CdAu5P (P4/mmm)

This crystal was modelled from MgPt5P (P4/mmm) by replacing Pt by Au, then replacing Mg by Cd.

VASP relaxed the cell in PBEsol, with PBE PAW potentials (P, Cd, Au), a 450 eV cutoff, Gaussian smearing of 0.1 eV. That geometry also served for the hybrid HSE06 (VASP). A copy was also relaxed with the machine-learned potential PET-OMat-S and r2SCAN (VASP).

Computing times, on virtual CPUs of a shared AMD EPYC server
Method | k-points | One run
PBEsol (VASP) | 8×8×5 | 65 s on 1 CPU
r2SCAN (VASP) | 8×8×5 | 4.1 min on 1 CPU
OFR2 (VASP) | 8×8×5 | 2 min on 1 CPU
HSE06 (VASP) | 8×8×6 | 22 min on 16 CPUs
PET-OMat-S | n/a | under 1 s on 1 CPU
One run is the wall time to compute the 7-atom cell from scratch, at fixed geometry with those k-points, plus any analysis of its bands, orbitals and charges, which differs between methods. HSE06 (VASP) takes its exact exchange from every second k-point along each axis.

PBEsol: This metal's shear constants change too much with the k-mesh or smearing to give. The formation energy's elemental references include orthorhombic P. HSE06 tends to make a metal's bands too wide and its moments too large, so a GGA is often nearer to measurement. The density of states is a broadened average over interpolated bands, and can be 20% or more from the value at the Fermi level itself.

data_CdAu5P
_symmetry_space_group_name_H-M 'P4/mmm'
_symmetry_Int_Tables_number 123
_cell_length_a 4.201
_cell_length_b 4.201
_cell_length_c 6.996
_cell_angle_alpha 90
_cell_angle_beta 90
_cell_angle_gamma 90
loop_
_atom_site_label
_atom_site_fract_x
_atom_site_fract_y
_atom_site_fract_z
Cd1 0 0 0
P1 0.5 0.5 0.5
Au1 0.5 0.5 0
Au2 0 0.5 0.288

At 0 K, PBEsol finds no imaginary vibration at the zone centre, though PET-OMat-S finds it unstable, with imaginary vibration in a supercell of 28 atoms (down to 27i cm⁻¹).

Property | PBEsol | HSE06 | PET-OMat-S | r2SCAN
Formation energy (eV/atom) | 0.008 | n/a | 0.003 | 0.026
Volume per atom (Å³) | 17.64 | n/a | 18.62 | 18.21
Bulk modulus (GPa) | 138 | n/a | 106 | 123
Density of states at E_F (states/eV per atom) | 0.36 | 0.28 | n/a | 0.35
Highest phonon at Γ (cm⁻¹) | 214 | n/a | 170 | 186

It has no band gap in PBEsol. It has none in HSE06 either.